Computed properties of Cu2PbGeSe4 (I-4)

The starting structure is that of CuInSe2 (I-42d), with In replaced by equal parts of Pb and Ge in one ordered arrangement.

PBEsol: plane-wave DFT (GPAW), gave the structure
PET-MAD-S 1.6: machine-learned potential, relaxed for itself

Computing times, on virtual CPUs of a shared server
Method | k-points | One run
PBEsol (GPAW) | 6×6×6 | 3.8 min on 2 CPUs
r2SCAN (GPAW) | 6×6×6 | 7.6 min on 2 CPUs
PET-MAD-S 1.6 | n/a | under 1 s on 1 CPU
One run is the wall time to compute the 8-atom cell from scratch, at fixed geometry with those k-points, plus any analysis of its bands, orbitals and charges, which differs between methods.

A machine-learned potential finds that this structure, once disturbed, distorts and gains at least 5 meV per atom.

The crystal is tetragonal (I-4). Its primitive cell in JSON:
{"lattice_angstrom": [[-2.8911, 2.8911, 5.9339], [2.8911, -2.8911, 5.9339], [2.8911, 2.8911, -5.9339]], "species": ["Cu", "Cu", "Ge", "Se", "Se", "Se", "Se", "Pb"], "fractional": [[0.0, 0.0, 0.0], [0.75, 0.25, 0.5], [0.5, 0.5, 0.0], [0.398, 0.3216, 0.5013], [0.8203, 0.8968, 0.4987], [0.6784, 0.1797, 0.0764], [0.1032, 0.602, 0.9236], [0.25, 0.75, 0.5]]}

Cu has 4 Se at 2.41 to 2.44 Å; Ge has 4 Se at 2.44 Å; Pb has 4 Se at 2.89 Å.

Property | Method and value
Formation energy (eV/atom) | PBEsol gives −0.181, PET-MAD-S 1.6 gives −0.265
Volume per atom (Å³) | PBEsol gives 24.80, PET-MAD-S 1.6 gives 25.36

It has no band gap in PBEsol. Local-orbital RPBE in the program SIESTA disagrees on the volume per atom, giving 28.35 Å³.

At 0 K, PET-MAD-S 1.6 finds it unstable against strain.